KLaGeO4 (P4/nmm)

KLaGeO4 was modelled from KLaTiO4 (P4/nmm) by replacing Ti by Ge.

How was it computed?
We optimised the atoms and lattice with plane-wave r2SCAN in VASP, keeping the symmetry. We then ran the hybrid HSE06 (VASP) on the result. For comparison we relaxed it with PBEsol (VASP) and the machine-learned potential MACE-MPA-0.

Computing times, on virtual CPUs of a shared Intel Xeon server
Method | k-points | One run
r2SCAN (VASP) | 7×7×2 | 4.1 min on 2 CPUs
PBEsol (VASP) | 7×7×2 | 3.9 min on 1 CPU
mBJ (VASP) | 7×7×2 | 17 min on 1 CPU
HSE06 (VASP) | 4×4×1 | 9.2 min on 4 CPUs
MACE-MPA-0 | n/a | under 1 s on 1 CPU
One run is the wall time to compute the 14-atom cell from scratch, at fixed geometry with those k-points, plus any analysis of its bands, orbitals and charges, which differs between methods.

Where are the atoms?
Tetragonal, P4/nmm (No. 129, origin choice 1), with a = 3.668 Å, c = 14.206 Å
O 4f (0, 0, 0.2281), 2c (1/2, 0, 0.3889), 2c (1/2, 0, 0.0673)
K 2c (0, 1/2, 0.4178)
Ge 2c (1/2, 0, 0.2674)
La 2c (0, 1/2, 0.1039)

K has 5 O at 2.63 to 2.75 Å; Ge has 5 O at 1.73 to 1.92 Å.

What does the calculation predict?
Property | r2SCAN | HSE06 | PBEsol | MACE-MPA-0
Band gap (eV) | 2.10 | 3.19 | 1.64 | n/a
Formation energy (eV/atom) | −2.566 | n/a | −2.421 | −2.465
Volume per atom (Å³) | 13.65 | n/a | 13.54 | 14.23
Bulk modulus (GPa) | n/a | n/a | n/a | 99
Harmonic-mean electron mass (m_e) | 0.386 | n/a | 0.384 | n/a
Harmonic-mean hole mass (m_e) | 1.79 | n/a | 1.91 | n/a

In r2SCAN the gap is indirect; the valence edge is mainly O p.

What is known of its stability?
At 0 K, MACE-MPA-0 finds no imaginary vibration in a supercell of 56 atoms.